Relaxed structures: In2Ga2SSe3

One point defect at a time was put into In2Ga2SSe3: Ga vacancy (site 2 of 4); Se vacancy (site 5 of 6); S interstitial. The perfect cell has 48 atoms. Its lattice was held, and the atoms relaxed.

In2Ga2SSe3 (P3m1), relaxed in r2SCAN+D3(BJ):
{"group": "P3m1", "cell": {"a": 3.843, "c": 32.87}, "sites": [["Ga", "1a", 0, 0, 0.3333], ["Ga", "1a", 0, 0, 0.8335], ["Ga", "1b", "1/3", "2/3", 0.0872], ["Ga", "1b", "1/3", "2/3", 0.6653], ["In", "1a", 0, 0, 0.4129], ["In", "1a", 0, 0, 0.9129], ["In", "1b", "1/3", "2/3", 0.1668], ["In", "1b", "1/3", "2/3", 0.5859], ["S", "1a", 0, 0, 0.2028], ["S", "1b", "1/3", "2/3", 0.4489], ["Se", "1a", 0, 0, 0.0531], ["Se", "1a", 0, 0, 0.5447], ["Se", "1a", 0, 0, 0.6996], ["Se", "1b", "1/3", "2/3", 0.2993], ["Se", "1b", "1/3", "2/3", 0.7994], ["Se", "1b", "1/3", "2/3", 0.9544]]}

In2Ga2SSe3 (P3m1), relaxed in r2SCAN+rVV10:
{"group": "P3m1", "cell": {"a": 3.841, "c": 32.848}, "sites": [["Ga", "1a", 0, 0, 0.3333], ["Ga", "1a", 0, 0, 0.8334], ["Ga", "1b", "1/3", "2/3", 0.0871], ["Ga", "1b", "1/3", "2/3", 0.6654], ["In", "1a", 0, 0, 0.413], ["In", "1a", 0, 0, 0.9129], ["In", "1b", "1/3", "2/3", 0.1668], ["In", "1b", "1/3", "2/3", 0.5859], ["S", "1a", 0, 0, 0.203], ["S", "1b", "1/3", "2/3", 0.4491], ["Se", "1a", 0, 0, 0.053], ["Se", "1a", 0, 0, 0.5445], ["Se", "1a", 0, 0, 0.6998], ["Se", "1b", "1/3", "2/3", 0.2991], ["Se", "1b", "1/3", "2/3", 0.7992], ["Se", "1b", "1/3", "2/3", 0.9546]]}

A neutral Ga vacancy (site 2 of 4) in In2Ga2SSe3 (P3m1), 48-atom cell, spin-polarized, relaxed in r2SCAN+D3(BJ):
{"group": "P31m", "cell": {"a": 6.656, "c": 32.87}, "sites": [["Ga", "1a", 0, 0, 0.3344], ["Ga", "2b", "1/3", "2/3", 0.3344], ["Ga", "2b", "1/3", "2/3", 0.9113], ["Ga", "3c", 0, 0.6661, 0.1581], ["Ga", "3c", 0, 0.667, 0.6739], ["In", "1a", 0, 0, 0.4141], ["In", "1a", 0, 0, 0.8668], ["In", "2b", "1/3", "2/3", 0.4141], ["In", "2b", "1/3", "2/3", 0.8312], ["In", "3c", 0, 0.6658, 0.594], ["In", "3c", 0, 0.6663, 0.0784], ["S", "1a", 0, 0, 0.5582], ["S", "2b", "1/3", "2/3", 0.5577], ["S", "3c", 0, 0.7101, 0.8088], ["Se", "1a", 0, 0, 0.037], ["Se", "1a", 0, 0, 0.1922], ["Se", "1a", 0, 0, 0.7079], ["Se", "2b", "1/3", "2/3", 0.0366], ["Se", "2b", "1/3", "2/3", 0.1925], ["Se", "2b", "1/3", "2/3", 0.7083], ["Se", "3c", 0, 0.6667, 0.3], ["Se", "3c", 0, 0.6667, 0.4556], ["Se", "3c", 0, 0.6961, 0.9324]]}

A neutral Ga vacancy (site 2 of 4) in In2Ga2SSe3 (P3m1), 48-atom cell, spin-polarized, relaxed in rVV10:
{"group": "P31m", "cell": {"a": 6.806, "c": 32.781}, "sites": [["Ga", "1a", 0, 0, 0.6668], ["Ga", "2b", "1/3", "2/3", 0.0869], ["Ga", "2b", "1/3", "2/3", 0.6667], ["Ga", "3c", 0, 0.3326, 0.3262], ["Ga", "3c", 0, 0.3339, 0.8401], ["In", "1a", 0, 0, 0.1336], ["In", "1a", 0, 0, 0.5852], ["In", "2b", "1/3", "2/3", 0.1695], ["In", "2b", "1/3", "2/3", 0.5852], ["In", "3c", 0, 0.3336, 0.9218], ["In", "3c", 0, 0.334, 0.408], ["S", "1a", 0, 0, 0.4444], ["S", "2b", "1/3", "2/3", 0.4448], ["S", "3c", 0, 0.2918, 0.1929], ["Se", "1a", 0, 0, 0.2911], ["Se", "1a", 0, 0, 0.805], ["Se", "1a", 0, 0, 0.964], ["Se", "2b", "1/3", "2/3", 0.291], ["Se", "2b", "1/3", "2/3", 0.8047], ["Se", "2b", "1/3", "2/3", 0.9643], ["Se", "3c", 0, 0.3032, 0.0651], ["Se", "3c", 0, 0.3333, 0.5429], ["Se", "3c", 0, 0.3333, 0.7022]]}

A neutral Se vacancy (site 5 of 6) in In2Ga2SSe3 (P3m1), 48-atom cell, relaxed in r2SCAN+D3(BJ):
47
Lattice="5.7639 3.3278 0 5.7639 -3.3278 0 0 0 -32.8702" pbc="T T T"
Se 5.759 -3.323 -31.148
Se 3.838 0.005 -31.147
Se 7.681 0.005 -31.147
Ga 3.838 -2.214 -30.026
Ga 7.68 -2.214 -30.026
Ga 5.759 1.114 -30.026
In 3.838 -2.212 -27.406
In 7.68 -2.212 -27.406
In 5.759 1.116 -27.406
S 5.759 -3.321 -26.222
S 3.838 0.007 -26.222
S 7.681 0.007 -26.222
Se 3.84 -2.199 -23.009
Se 7.679 -2.199 -23.009
Se 5.759 1.132 -23.01
Ga 5.759 -3.308 -21.884
Ga 3.838 0.021 -21.892
Ga 7.68 0.021 -21.892
In 5.759 -3.306 -19.262
In 3.839 0.023 -19.274
In 7.68 0.023 -19.274
S 3.834 -2.193 -18.085
S 7.685 -2.193 -18.085
S 5.759 1.126 -18.083
Se 5.759 -3.254 -15.044
Se 3.799 0.04 -14.787
Se 7.72 0.04 -14.787
In 5.759 1.263 -13.62
In 3.936 -2.212 -13.465
In 7.582 -2.212 -13.465
Ga 5.759 0.94 -11.001
Ga 4.297 -2.306 -10.833
Ga 7.222 -2.306 -10.833
Se 3.775 0.001 -9.881
Se 7.744 0.001 -9.881
Se 1.905 1.087 -6.666
Se 5.759 1.106 -6.669
Se 9.613 1.087 -6.666
Ga 3.839 -0.014 -5.557
Ga 7.68 -0.014 -5.557
Ga 5.759 3.311 -5.523
In 3.839 -0.014 -2.941
In 7.68 -0.014 -2.941
In 5.759 3.314 -2.914
Se 1.924 1.1 -1.568
Se 5.759 1.087 -1.566
Se 9.594 1.1 -1.568

A neutral Se vacancy (site 5 of 6) in In2Ga2SSe3 (P3m1), 48-atom cell, relaxed in rVV10:
47
Lattice="5.8942 3.403 0 5.8942 -3.403 0 0 0 -32.7813" pbc="T T T"
Se 5.89 -3.396 -31.117
Se 3.925 0.007 -31.115
Se 7.854 0.007 -31.115
Ga 3.925 -2.262 -29.965
Ga 7.854 -2.262 -29.965
Ga 5.89 1.142 -29.965
In 3.925 -2.26 -27.295
In 7.854 -2.26 -27.295
In 5.89 1.143 -27.295
S 5.89 -3.394 -26.099
S 3.925 0.009 -26.1
S 7.854 0.009 -26.1
Se 3.927 -2.252 -23
Se 7.852 -2.252 -23
Se 5.89 1.154 -23.001
Ga 3.925 0.018 -21.856
Ga 7.854 0.018 -21.856
Ga 5.89 -3.386 -21.848
In 5.89 -3.384 -19.175
In 3.926 0.02 -19.187
In 7.853 0.02 -19.187
S 3.919 -2.245 -17.987
S 7.86 -2.245 -17.987
S 5.89 1.147 -17.984
Se 5.89 -3.324 -15.077
Se 3.879 0.036 -14.812
Se 7.9 0.036 -14.812
In 5.89 1.288 -13.648
In 4.028 -2.263 -13.458
In 7.751 -2.263 -13.458
Ga 5.89 0.987 -10.961
Ga 4.365 -2.382 -10.751
Ga 7.414 -2.382 -10.751
Se 3.875 0.01 -9.793
Se 7.904 0.01 -9.793
Se 1.945 1.112 -6.707
Se 5.89 1.137 -6.711
Se 9.834 1.112 -6.707
Ga 3.926 -0.012 -5.571
Ga 7.853 -0.012 -5.571
Ga 5.889 3.386 -5.529
In 3.925 -0.012 -2.903
In 7.854 -0.012 -2.903
In 5.89 3.391 -2.869
Se 1.97 1.128 -1.505
Se 5.89 1.112 -1.503
Se 9.809 1.128 -1.505

A neutral S interstitial in In2Ga2SSe3 (P3m1), 48-atom cell, relaxed in r2SCAN+D3(BJ):
49
Lattice="5.7639 3.3278 0 5.7639 -3.3278 0 0 0 -32.8702" pbc="T T T"
Se 5.83 -3.289 -31.054
Se 3.909 0.038 -31.054
Se 7.753 0.039 -31.033
Ga 3.913 -2.178 -29.931
Ga 1.987 1.143 -29.933
Ga 5.826 1.15 -29.933
In 3.897 -2.187 -27.321
In 1.971 1.133 -27.323
In 5.809 1.141 -27.323
S 7.734 0.028 -26.152
S 0.05 0.028 -26.139
S 3.892 0.029 -26.139
Se 1.887 1.09 -23.069
Se 5.73 1.09 -23.069
Se 9.573 1.09 -23.068
Ga 3.808 -0.019 -21.955
Ga 7.65 -0.02 -21.956
Ga 5.73 3.308 -21.955
In 3.793 -0.028 -19.345
In 7.635 -0.029 -19.347
In 5.715 3.299 -19.345
S 7.635 -2.247 -18.165
S 5.714 1.08 -18.165
S 9.556 1.08 -18.168
Se 3.686 -0.101 -15.129
Se 7.531 -0.089 -15.084
Se 11.362 -0.085 -15.129
In 1.765 0.998 -13.772
In 5.589 1.03 -13.772
In 9.461 1.025 -13.747
Ga 1.743 0.962 -11.17
Ga 5.547 1.028 -11.17
Ga 9.45 1.019 -11.139
Se 7.474 -0.122 -10.104
Se 3.669 -0.09 -10.006
Se 5.599 3.222 -10.006
Se 8.921 0.714 -7.464
Se 2.081 0.941 -6.388
Se 5.698 1.332 -6.388
S 4.739 -1.701 -6.269
Ga 7.657 -0.016 -5.566
Ga 0.253 0.022 -5.133
Ga 3.989 0.208 -5.133
In 7.889 0.118 -2.905
In 0.207 0.101 -2.566
In 4.033 0.129 -2.566
Se 3.952 -2.155 -1.348
Se 7.875 -1.994 -1.32
Se 6.053 1.161 -1.32

A neutral S interstitial in In2Ga2SSe3 (P3m1), 48-atom cell, relaxed in rVV10:
49
Lattice="5.8942 3.403 0 5.8942 -3.403 0 0 0 -32.7813" pbc="T T T"
Se 5.961 -3.363 -31.019
Se 3.997 0.038 -31.019
Se 7.928 0.04 -30.998
Ga 4 -2.228 -29.868
Ga 2.032 1.169 -29.871
Ga 5.957 1.175 -29.871
In 3.983 -2.238 -27.212
In 2.013 1.157 -27.214
In 5.938 1.165 -27.214
S 0.048 0.027 -26.02
S 3.977 0.028 -26.02
S 7.906 0.027 -26.034
Se 1.931 1.115 -23.055
Se 5.861 1.115 -23.055
Se 9.79 1.115 -23.054
Ga 3.895 -0.019 -21.916
Ga 7.824 -0.02 -21.916
Ga 5.86 3.383 -21.916
In 3.878 -0.029 -19.259
In 7.807 -0.03 -19.26
In 5.843 3.373 -19.259
S 7.807 -2.298 -18.069
S 5.843 1.104 -18.069
S 9.771 1.104 -18.072
Se 3.775 -0.097 -15.146
Se 7.703 -0.09 -15.096
Se 11.627 -0.085 -15.146
In 1.811 1.022 -13.763
In 5.72 1.057 -13.763
In 9.681 1.052 -13.751
Ga 1.784 0.974 -11.114
Ga 9.673 1.047 -11.095
Ga 5.665 1.058 -11.114
Se 7.642 -0.125 -10.04
Se 3.755 -0.091 -9.918
Se 5.729 3.298 -9.918
Se 9.132 0.735 -7.497
Se 2.121 0.959 -6.437
Se 5.82 1.357 -6.437
S 4.86 -1.731 -6.281
Ga 7.822 -0.021 -5.58
Ga 0.263 0.011 -5.142
Ga 4.07 0.223 -5.142
In 8.061 0.117 -2.873
In 0.211 0.098 -2.529
In 4.12 0.134 -2.529
Se 4.04 -2.205 -1.297
Se 8.049 -2.042 -1.258
Se 6.185 1.185 -1.258

A neutral S interstitial in In2Ga2SSe3 (P3m1), 48-atom cell, relaxed in r2SCAN+rVV10:
49
Lattice="5.7617 3.3265 0 5.7617 -3.3265 0 0 0 -32.8483" pbc="T T T"
Se 5.83 -3.286 -31.039
Se 3.91 0.039 -31.039
Se 7.752 0.04 -31.017
Ga 3.914 -2.175 -29.912
Ga 1.989 1.143 -29.914
Ga 5.826 1.151 -29.914
In 3.898 -2.185 -27.302
In 1.972 1.133 -27.303
In 5.808 1.141 -27.303
S 0.051 0.029 -26.114
S 3.892 0.03 -26.114
S 7.733 0.029 -26.129
Se 1.888 1.09 -23.059
Se 5.729 1.09 -23.059
Se 9.57 1.09 -23.058
Ga 3.808 -0.019 -21.942
Ga 7.648 -0.02 -21.943
Ga 5.729 3.307 -21.942
In 3.791 -0.028 -19.331
In 7.632 -0.029 -19.333
In 5.713 3.297 -19.331
S 7.632 -2.246 -18.146
S 5.712 1.079 -18.146
S 9.552 1.079 -18.15
Se 3.684 -0.102 -15.128
Se 7.528 -0.089 -15.081
Se 11.357 -0.085 -15.128
In 1.764 0.996 -13.767
In 5.585 1.03 -13.767
In 9.458 1.025 -13.741
Ga 1.741 0.959 -11.164
Ga 5.542 1.028 -11.164
Ga 9.446 1.018 -11.131
Se 7.468 -0.124 -10.097
Se 3.666 -0.09 -9.995
Se 5.596 3.22 -9.995
Se 8.915 0.712 -7.465
Se 2.078 0.938 -6.386
Se 5.693 1.331 -6.386
S 4.738 -1.7 -6.27
Ga 7.653 -0.017 -5.562
Ga 0.249 0.022 -5.128
Ga 3.985 0.205 -5.128
In 7.886 0.118 -2.901
In 0.205 0.101 -2.56
In 4.031 0.127 -2.56
Se 3.949 -2.156 -1.337
Se 7.871 -1.993 -1.311
Se 6.05 1.16 -1.311
